Relaxed structures: CdZnW2O8

Shear strain was applied to CdZnW2O8 between [001] and [010]. The strain is the decrease of the right angle between them, in hundredths of a radian. Indices refer to the conventional cell of the ordered crystal (P2). Only the atoms relaxed in the strained cells.

CdZnW2O8 (P2), relaxed in PBE (SIESTA):
{"group": "P2", "cell": {"a": 4.921, "b": 5.947, "c": 5.049, "beta": 91.07}, "sites": [["Cd", "1d", 0.5, 0.6835, 0.5], ["O", "2e", 0.1978, 0.9083, 0.693], ["O", "2e", 0.2171, 0.1063, 0.1942], ["O", "2e", 0.2477, 0.6267, 0.129], ["O", "2e", 0.2493, 0.3658, 0.6578], ["W", "1a", 0, 0.8237, 0], ["W", "1b", 0, 0.1817, 0.5], ["Zn", "1c", 0.5, 0.2968, 0]]}

CdZnW2O8 (P2), +1.5% shear strain between [001] and [010], relaxed in PBEsol (VASP):
12
Lattice="-0.0858 -0.0006 -4.8371 0.0438 5.8429 0 5.0041 0.0375 -0.0001" pbc="T T T"
W -0.045 4.823 -4.822
O 1.528 5.304 -3.874
O 3.985 0.656 -3.784
O 1.652 2.149 -3.618
O 4.333 3.681 -3.618
Zn 4.974 1.846 -2.431
Cd 2.487 3.983 -2.412
O 3.291 2.161 -1.219
O 0.656 3.654 -1.205
O 0.938 0.637 -1.061
O 3.475 5.315 -0.964
W 2.501 1.07 -0.014

CdZnW2O8 (P2), +1.5% shear strain between [001] and [010], relaxed in PBE (SIESTA):
12
Lattice="-0.0891 -0.0007 -4.9221 0.0442 5.9464 0 5.0494 0.0382 0.0025" pbc="T T T"
W -0.052 4.896 -4.899
O 4.003 0.655 -3.857
O 1.516 5.414 -3.945
O 1.677 2.186 -3.695
O 4.365 3.75 -3.691
Zn -0.029 1.763 -2.486
Cd 2.508 4.084 -2.451
O 3.315 2.203 -1.226
O 0.664 3.74 -1.21
O 0.965 0.648 -1.073
O 3.52 5.425 -0.967
W 2.524 1.101 -0.02

CdZnW2O8 (P2), +3% shear strain between [001] and [010], relaxed in PBEsol (VASP):
12
Lattice="-0.0858 -0.0013 -4.8371 0.0876 5.8429 0 5.0041 0.0751 -0.0001" pbc="T T T"
W -0.005 4.821 -4.807
O 1.569 5.316 -3.875
O 3.987 0.684 -3.787
O 1.664 2.162 -3.619
O 4.366 3.712 -3.61
Zn 4.986 1.88 -2.445
Cd 2.515 4.004 -2.405
O 3.304 2.186 -1.22
O 0.692 3.659 -1.197
O 0.941 0.647 -1.066
O 3.518 5.339 -0.963
W 2.5 1.09 -0.029

CdZnW2O8 (P2), +3% shear strain between [001] and [010], relaxed in PBE (SIESTA):
12
Lattice="-0.0891 -0.0013 -4.9221 0.0884 5.9464 0 5.0494 0.0764 0.0025" pbc="T T T"
W -0.015 4.894 -4.875
O 4.006 0.68 -3.862
O 1.554 5.428 -3.942
O 1.693 2.198 -3.698
O 4.399 3.776 -3.68
Zn -0.014 1.76 -2.51
Cd 2.535 4.104 -2.441
O 3.332 2.228 -1.228
O 0.7 3.752 -1.199
O 0.97 0.664 -1.081
O 3.559 5.448 -0.963
W 2.523 1.121 -0.041

CdZnW2O8 (P2), +4.5% shear strain between [001] and [010], relaxed in PBEsol (VASP):
12
Lattice="-0.0858 -0.0019 -4.8371 0.1315 5.8429 0 5.0041 0.1126 -0.0001" pbc="T T T"
W 0.035 4.818 -4.791
O 1.61 5.33 -3.876
O 3.989 0.712 -3.791
O 1.676 2.174 -3.619
O 4.399 3.743 -3.603
Zn 4.998 1.913 -2.459
Cd 2.543 4.025 -2.398
O 3.317 2.21 -1.221
O 0.729 3.665 -1.19
O 0.944 0.658 -1.071
O 3.561 5.364 -0.963
W 2.499 1.11 -0.043

CdZnW2O8 (P2), +4.5% shear strain between [001] and [010], relaxed in PBE (SIESTA):
12
Lattice="-0.0891 -0.002 -4.9221 0.1326 5.9464 0.0001 5.0494 0.1146 0.0025" pbc="T T T"
W 0.023 4.889 -4.854
O 4.009 0.705 -3.865
O 1.592 5.441 -3.941
O 1.709 2.21 -3.7
O 4.432 3.802 -3.669
Zn 0 1.756 -2.532
Cd 2.563 4.127 -2.433
O 3.347 2.254 -1.23
O 0.737 3.762 -1.19
O 0.974 0.679 -1.088
O 3.6 5.471 -0.959
W 2.523 1.143 -0.059
